Relaxed structures: Hf2Ti2S5Se3

In Hf2Ti2S5Se3, one Se atom in 6 (site 1 of 3) was replaced by Cl, Te or Bi. All runs used one cell of 24 atoms, in which the atoms and the lattice relaxed.

Hf2Ti2S5Se3 (Pm), relaxed in HSE06+D3(BJ):
{"group": "Pm", "cell": {"a": 6.109, "b": 3.533, "c": 11.463, "beta": 90.65}, "sites": [["Hf", "1a", 0.0009, 0, 0.9975], ["Hf", "1b", 0.5017, 0.5, 0.5065], ["S", "1a", 0.6805, 0, 0.6284], ["S", "1b", 0.1558, 0.5, 0.6234], ["S", "1b", 0.1817, 0.5, 0.121], ["S", "1b", 0.82, 0.5, 0.8751], ["S", "1b", 0.8399, 0.5, 0.3824], ["Se", "1a", 0.3167, 0, 0.3655], ["Se", "1a", 0.3451, 0, 0.8627], ["Se", "1a", 0.6599, 0, 0.135], ["Ti", "1a", 0.9968, 0, 0.5031], ["Ti", "1b", 0.5009, 0.5, 0.9993]]}

Cl substituting for Se (site 1 of 3) in Hf2Ti2S5Se3 (Pm), 1 in 6, relaxed in r2SCAN+D3(BJ):
24
Lattice="6.1686 3.5576 -0.0457 -6.1686 3.5576 0.0457 -0.0858 3.5576 11.8774" pbc="T T T"
Hf -0.008 3.558 0.02
Ti -3.097 5.333 0.044
Ti 3.072 5.34 -0.002
Hf -0.014 7.115 0.03
S 1.093 1.782 1.427
S 1.093 5.334 1.427
Se -2.121 3.558 1.601
Se 4.047 3.558 1.56
S 1.972 3.558 4.409
S 5.147 5.352 4.51
S 1.979 7.115 4.463
S -1.022 5.321 4.556
Hf 3.011 5.304 5.843
Ti 0.062 3.558 5.873
Hf -3.158 5.368 5.889
Ti -0.027 7.115 5.899
S 0.957 5.32 7.286
S -5.212 5.352 7.332
Cl -2.054 3.558 7.42
Se -2.031 7.115 7.522
Se 2.009 7.115 10.309
Se -4.16 7.115 10.362
S -1.198 5.332 10.498
S -1.198 8.898 10.498

Cl substituting for Se (site 1 of 3) in Hf2Ti2S5Se3 (Pm), 1 in 6, relaxed in rVV10:
24
Lattice="6.2395 3.5981 -0.0524 -6.2395 3.5981 0.0524 -0.0997 3.5981 11.887" pbc="T T T"
Hf -0.003 3.598 0.018
Hf 6.222 3.598 -0.02
Ti -3.131 5.389 0.045
Ti 3.109 5.405 -0.008
S 1.107 1.803 1.442
S 1.107 5.393 1.442
Se -2.148 3.598 1.632
Se 4.093 3.598 1.586
S 1.989 3.598 4.392
S 1.996 7.196 4.448
S -1.041 5.381 4.546
S 5.198 5.413 4.493
Hf 3.038 5.364 5.843
Ti 0.062 3.598 5.878
Hf -3.202 5.43 5.896
Ti -0.034 7.196 5.897
S 0.963 5.379 7.307
S -5.277 5.415 7.36
Cl -2.081 3.598 7.451
Se -2.053 7.196 7.56
Se -4.225 7.196 10.343
Se 2.013 7.196 10.281
S -1.229 5.392 10.493
S -1.229 9.001 10.493

Cl substituting for Se (site 1 of 3) in Hf2Ti2S5Se3 (Pm), 1 in 6, relaxed in HSE06+D3(BJ):
24
Lattice="6.0876 3.5097 -0.0372 -6.0876 3.5097 0.0372 -0.0714 3.5097 11.4747" pbc="T T T"
Hf -0.007 3.51 0.022
Ti -3.055 5.262 0.039
Ti 3.032 5.268 0.002
Hf -0.011 7.019 0.03
S 1.085 1.757 1.436
S 1.085 5.262 1.436
Se -2.105 3.51 1.597
Se 3.983 3.51 1.564
S 1.93 3.51 4.204
S 1.94 7.019 4.25
S -0.987 5.247 4.346
S 5.101 5.282 4.309
Hf 2.981 5.237 5.65
Ti 0.063 3.51 5.672
Hf -3.106 5.292 5.687
Ti -0.017 7.019 5.702
S 0.943 5.247 7.096
S -5.144 5.282 7.133
Cl -2.003 3.51 7.215
Se -1.985 7.019 7.323
Se 2.002 7.019 9.909
Se -4.084 7.019 9.953
S -1.177 5.261 10.087
S -1.177 8.778 10.087

Te substituting for Se (site 1 of 3) in Hf2Ti2S5Se3 (Pm), 1 in 6, relaxed in r2SCAN+D3(BJ):
24
Lattice="6.1987 3.5822 -0.0541 -6.1987 3.5822 0.0541 -0.1009 3.5822 12.059" pbc="T T T"
Ti 3.088 5.372 0.021
Hf -0.017 3.582 0.085
Ti -3.111 5.375 0.076
Hf -0.006 7.164 0.068
S 1.094 1.787 1.458
S 1.094 5.378 1.458
Se -2.151 3.582 1.637
Se 4.053 3.582 1.574
S 1.971 3.582 4.458
S 5.179 5.385 4.525
S 1.955 7.164 4.486
S -1.02 5.362 4.579
Hf 3.028 5.353 5.837
Ti -0.037 3.582 5.877
Hf -3.171 5.394 5.891
Ti 0.007 7.164 5.991
S 0.965 5.385 7.297
S -5.234 5.362 7.351
Se -2.031 7.164 7.53
Te -1.992 3.582 7.795
Se 1.986 7.164 10.537
Se -4.208 7.164 10.576
S -1.226 5.381 10.741
S -1.226 8.947 10.741

Te substituting for Se (site 1 of 3) in Hf2Ti2S5Se3 (Pm), 1 in 6, relaxed in rVV10:
24
Lattice="6.2647 3.6233 -0.0591 -6.2647 3.6233 0.0591 -0.1114 3.6233 12.0719" pbc="T T T"
Ti 3.128 5.43 0.01
Hf -0.017 3.623 0.093
Ti -3.137 5.44 0.069
Hf 0.004 7.247 0.072
S 1.105 1.806 1.475
S 1.105 5.441 1.475
Se 4.091 3.623 1.597
Se -2.178 3.623 1.668
S 1.992 3.623 4.438
S 5.224 5.448 4.508
S 1.958 7.247 4.478
S -1.041 5.422 4.568
Ti -0.074 3.623 5.836
Hf 3.054 5.409 5.836
Hf -3.211 5.461 5.895
Ti 0.043 7.247 6.042
S 0.974 5.45 7.326
S -5.29 5.419 7.385
Se -2.07 7.247 7.577
Te -1.99 3.623 7.83
Se 1.991 7.247 10.511
Se -4.271 7.247 10.552
S -1.252 5.445 10.739
S -1.252 9.048 10.739

Te substituting for Se (site 1 of 3) in Hf2Ti2S5Se3 (Pm), 1 in 6, relaxed in HSE06+D3(BJ):
24
Lattice="6.1229 3.5495 -0.0473 -6.1229 3.5495 0.0473 -0.0904 3.5495 11.6057" pbc="T T T"
Ti 3.051 5.325 0.012
Hf -0.013 3.549 0.08
Ti -3.072 5.324 0.06
Hf -0.005 7.099 0.056
S 1.092 1.768 1.453
S 1.092 5.331 1.453
Se -2.136 3.549 1.624
Se 3.999 3.549 1.562
S 1.939 3.549 4.246
S 5.139 5.334 4.314
S 1.918 7.099 4.271
S -0.984 5.314 4.361
Hf 2.99 5.304 5.626
Ti -0.039 3.549 5.684
Hf -3.133 5.344 5.674
Ti -0.009 7.099 5.771
S -5.173 5.311 7.139
S 0.95 5.337 7.091
Se -1.994 7.099 7.304
Te -1.961 3.549 7.55
Se -4.131 7.099 10.105
Se 1.981 7.099 10.078
S -1.202 5.336 10.272
S -1.202 8.862 10.272

Bi substituting for Se (site 1 of 3) in Hf2Ti2S5Se3 (Pm), 1 in 6, relaxed in r2SCAN+D3(BJ):
24
Lattice="6.1785 3.5457 -0.0262 -6.1785 3.5457 0.0262 -0.048 3.5457 12.1875" pbc="T T T"
Ti 3.101 5.317 0.047
Hf 0.002 3.546 0.081
Ti -3.077 5.32 0.073
Hf 0.022 7.091 0.092
S 1.108 1.774 1.483
S 1.108 5.317 1.483
Se -2.119 3.546 1.647
Se 4.059 3.546 1.611
S 1.985 3.546 4.468
S 1.945 7.091 4.519
S -1.024 5.328 4.613
S 5.154 5.309 4.586
Ti -0.017 3.546 5.857
Hf -3.177 5.343 5.896
Hf 3.002 5.295 5.869
Ti 0.019 7.091 6.034
S -5.229 5.308 7.394
S 0.949 5.329 7.368
Se -2.041 7.091 7.622
Bi -1.91 3.546 8.058
Se -4.12 7.091 10.688
Se 2.067 7.091 10.665
S -1.145 5.321 10.86
S -1.145 8.861 10.86

Bi substituting for Se (site 1 of 3) in Hf2Ti2S5Se3 (Pm), 1 in 6, relaxed in rVV10:
24
Lattice="6.2453 3.5857 -0.0308 -6.2453 3.5857 0.0308 -0.0573 3.5857 12.2277" pbc="T T T"
Ti 3.143 5.374 0.044
Hf 0.002 3.586 0.089
Ti -3.102 5.384 0.075
Hf 0.036 7.171 0.1
S 1.123 1.795 1.505
S 1.123 5.377 1.505
Se 4.102 3.586 1.641
Se -2.138 3.586 1.684
S 1.998 3.586 4.452
S 1.957 7.171 4.515
S -1.046 5.39 4.614
S 5.199 5.367 4.583
Ti -0.02 3.586 5.841
Hf -3.221 5.402 5.909
Hf 3.024 5.355 5.879
Ti 0.022 7.171 6.066
S -5.296 5.375 7.434
S 0.95 5.382 7.403
Se -2.073 7.171 7.675
Bi -1.929 3.586 8.122
Se -4.177 7.171 10.697
Se 2.081 7.171 10.668
S -1.166 5.383 10.888
S -1.166 8.96 10.888

Bi substituting for Se (site 1 of 3) in Hf2Ti2S5Se3 (Pm), 1 in 6, relaxed in HSE06+D3(BJ):
24
Lattice="6.0902 3.5039 -0.0322 -6.0902 3.5039 0.0322 -0.061 3.5039 11.7783" pbc="T T T"
Ti 3.056 5.255 0.04
Hf 0.004 3.504 0.089
Ti -3.034 5.256 0.072
Hf 0.024 7.008 0.087
S 1.099 1.748 1.49
S 1.099 5.26 1.49
Se -2.103 3.504 1.649
Se 3.991 3.504 1.597
S 1.945 3.504 4.258
S 1.887 7.008 4.304
S 5.09 5.245 4.37
S -1 5.266 4.402
Ti -0.041 3.504 5.662
Hf 2.946 5.227 5.666
Hf -3.144 5.284 5.699
Ti 0.016 7.008 5.837
S -5.163 5.235 7.211
S 0.927 5.277 7.179
Se -2.011 7.008 7.432
Bi -1.85 3.504 7.826
Se -4.07 7.008 10.27
Se 2.026 7.008 10.255
S -1.152 5.266 10.447
S -1.152 8.749 10.447
